Relaxed structures: CaAg2SnS4

In CaAg2SnS4, every Ca atom was replaced by Mg, Zn or Pb. Each began in the structure of CaAg2SnS4, and the atoms and the lattice relaxed within its symmetry.

CaAg2SnS4 (I222), unstable to distortion according to a learned potential, relaxed in PBEsol (VASP):
{"group": "I222", "cell": {"a": 6.786, "b": 7.213, "c": 7.357}, "sites": [["Ag", "4g", 0, 0.2975, 0], ["Ca", "2b", 0, 0.5, 0.5], ["S", "8k", 0.2025, 0.2017, 0.6825], ["Sn", "2c", 0, 0, 0.5]]}

CaAg2SnS4 (I222), unstable to distortion according to a learned potential, relaxed in r2SCAN (VASP):
{"group": "I222", "cell": {"a": 6.873, "b": 7.245, "c": 7.617}, "sites": [["Ag", "4g", 0, 0.2954, 0], ["Ca", "2b", 0, 0.5, 0.5], ["S", "8k", 0.2006, 0.2023, 0.6736], ["Sn", "2c", 0, 0, 0.5]]}

CaAg2SnS4 (I222), unstable to distortion according to a learned potential, relaxed in AM05 (SIESTA):
{"group": "I222", "cell": {"a": 6.857, "b": 7.265, "c": 7.379}, "sites": [["Ag", "4g", 0, 0.297, 0], ["Ca", "2b", 0, 0.5, 0.5], ["S", "8k", 0.2015, 0.2024, 0.6838], ["Sn", "2c", 0, 0, 0.5]]}

MgAg2SnS4 (I222), relaxed in PBEsol (VASP):
{"group": "I222", "cell": {"a": 6.466, "b": 6.633, "c": 8.25}, "sites": [["Ag", "4e", 0.2461, 0.5, 0.5], ["Mg", "2d", 0, 0.5, 0], ["S", "8k", 0.2424, 0.1986, 0.3432], ["Sn", "2c", 0, 0, 0.5]]}

MgAg2SnS4 (I222), relaxed in r2SCAN (VASP):
{"group": "I222", "cell": {"a": 6.498, "b": 6.759, "c": 8.466}, "sites": [["Ag", "4e", 0.244, 0.5, 0.5], ["Mg", "2d", 0, 0.5, 0], ["S", "8k", 0.2425, 0.1962, 0.3504], ["Sn", "2c", 0, 0, 0.5]]}

MgAg2SnS4 (I222), relaxed in AM05 (SIESTA):
{"group": "I222", "cell": {"a": 6.533, "b": 6.685, "c": 8.283}, "sites": [["Ag", "4e", 0.2462, 0.5, 0.5], ["Mg", "2d", 0, 0.5, 0], ["S", "8k", 0.2422, 0.1976, 0.3415], ["Sn", "2c", 0, 0, 0.5]]}

ZnAg2SnS4 (I222), relaxed in PBEsol (VASP):
{"group": "I222", "cell": {"a": 6.265, "b": 6.639, "c": 8.254}, "sites": [["Ag", "4e", 0.2481, 0, 0], ["S", "8k", 0.2421, 0.3047, 0.8471], ["Sn", "2c", 0, 0, 0.5], ["Zn", "2d", 0, 0.5, 0]]}

ZnAg2SnS4 (I222), relaxed in r2SCAN (VASP):
{"group": "I222", "cell": {"a": 6.328, "b": 6.746, "c": 8.46}, "sites": [["Ag", "4e", 0.2496, 0, 0], ["S", "8k", 0.2443, 0.307, 0.853], ["Sn", "2c", 0, 0, 0.5], ["Zn", "2d", 0, 0.5, 0]]}

ZnAg2SnS4 (I222), relaxed in AM05 (SIESTA):
{"group": "I222", "cell": {"a": 6.318, "b": 6.684, "c": 8.271}, "sites": [["Ag", "4e", 0.2472, 0, 0], ["S", "8k", 0.2419, 0.306, 0.8447], ["Sn", "2c", 0, 0, 0.5], ["Zn", "2d", 0, 0.5, 0]]}

PbAg2SnS4 (I222), relaxed in AM05 (SIESTA) (doubtful: it relaxed to a cell whose proportions differ from the given one's by over 8%):
{"group": "I222", "cell": {"a": 6.881, "b": 7.087, "c": 7.677}, "sites": [["Ag", "4i", 0, 0, 0.3088], ["Pb", "2b", 0, 0.5, 0.5], ["S", "8k", 0.2046, 0.303, 0.184], ["Sn", "2d", 0, 0.5, 0]]}

PbAg2SnS4 (I222), held on the lattice of CaAg2SnS4, relaxed in HSE06 (VASP):
{"group": "I222", "cell": {"a": 6.851, "b": 7.224, "c": 7.891}, "sites": [["Ag", "4g", 0, 0.2914, 0], ["Pb", "2b", 0, 0.5, 0.5], ["S", "8k", 0.2043, 0.1944, 0.6714], ["Sn", "2c", 0, 0, 0.5]]}

PbAg2SnS4 (I222), held on the lattice of CaAg2SnS4, relaxed in PBEsol (VASP):
{"group": "I222", "cell": {"a": 6.786, "b": 7.213, "c": 7.356}, "sites": [["Ag", "4g", 0, 0.299, 0], ["Pb", "2b", 0, 0.5, 0.5], ["S", "8k", 0.2073, 0.1918, 0.689], ["Sn", "2c", 0, 0, 0.5]]}

PbAg2SnS4 (I222), held on the lattice of CaAg2SnS4, relaxed in r2SCAN (VASP):
{"group": "I222", "cell": {"a": 6.873, "b": 7.245, "c": 7.617}, "sites": [["Ag", "4g", 0, 0.297, 0], ["Pb", "2b", 0, 0.5, 0.5], ["S", "8k", 0.205, 0.1923, 0.6798], ["Sn", "2c", 0, 0, 0.5]]}

PbAg2SnS4 (I222), held on the lattice of CaAg2SnS4, relaxed in AM05 (SIESTA):
{"group": "I222", "cell": {"a": 6.859, "b": 7.266, "c": 7.375}, "sites": [["Ag", "4g", 0, 0.299, 0], ["Pb", "2b", 0, 0.5, 0.5], ["S", "8k", 0.2066, 0.1918, 0.6906], ["Sn", "2c", 0, 0, 0.5]]}
